Relaxed structures: YGa2

In YGa2, every Ga atom was replaced by B or Si. Each began in the structure of YGa2, and the atoms and the lattice relaxed within its symmetry.

YSi2 (P6/mmm), held on the lattice of YGa2, relaxed in PBEsol (VASP):
{"group": "P6/mmm", "cell": {"a": 4.161, "c": 4.045}, "sites": [["Si", "2d", "1/3", "2/3", 0.5], ["Y", "1a", 0, 0, 0]]}

YSi2 (P6/mmm), held on the lattice of YGa2, relaxed in LDA (ABINIT):
{"group": "P6/mmm", "cell": {"a": 4.114, "c": 3.999}, "sites": [["Si", "2d", "1/3", "2/3", 0.5], ["Y", "1a", 0, 0, 0]]}
